Fe13Sn2Ge (P4/mmm)

Fe13Sn2Ge was built from Fe13Ge3 (Pm-3m) by replacing 66.7% of the Ge by Sn in an ordered pattern.

r2SCAN: meta-GGA DFT (VASP), gave the structure
PBEsol: plane-wave DFT (VASP), relaxed for itself
PET-OMat-S: machine-learned potential, relaxed for itself

Computing times, on virtual CPUs of a shared Intel Xeon server
Method | k-points | One run
r2SCAN (VASP) | 6×6×6 | not given
r2SCAN (GPAW) | 6×6×6 | 9.8 min on 8 CPUs
PBEsol (VASP) | 6×6×6 | not given
SCAN+rVV10 (VASP) | 6×6×6 | not given
PET-OMat-S | n/a | under 1 s on 1 CPU
One run is the wall time to compute the 16-atom cell from scratch, at fixed geometry with those k-points, plus any analysis of its bands, orbitals and charges, which differs between methods.

r2SCAN tends to overstate a metal's moments. The density of states is a broadened average over interpolated bands, and can be 20% or more from the value at the Fermi level itself. The spins were started parallel, and another order may lie lower.

data_Fe13Sn2Ge
_symmetry_space_group_name_H-M 'P4/mmm'
_symmetry_Int_Tables_number 123
_cell_length_a 5.862
_cell_length_b 5.862
_cell_length_c 5.994
_cell_angle_alpha 90
_cell_angle_beta 90
_cell_angle_gamma 90
loop_
_atom_site_label
_atom_site_fract_x
_atom_site_fract_y
_atom_site_fract_z
Fe1 0 0 0
Fe2 0.5 0.5 0.5
Fe3 0 0.5 0.5
Fe4 0.5 0.5 0
Fe5 0.2566 0.2566 0.2695
Sn1 0 0.5 0
Ge1 0 0 0.5

At 0 K, PET-OMat-S finds no imaginary vibration at the zone centre. In r2SCAN it is unstable against its elements.

Property | r2SCAN | PBEsol | PET-OMat-S
Formation energy (eV/atom) | 0.030 | −0.008 | 0.020
Spin moment per atom (μB) | 2.11 | 1.72 | n/a
Volume per atom (Å³) | 12.87 | 12.09 | 12.67
Bulk modulus (GPa) | n/a | n/a | 119
Density of states within 0.4 eV of E_F (states/eV per atom) | 0.61 | 0.91 | n/a

It has no band gap in r2SCAN, and the states at the Fermi level are mainly Fe d.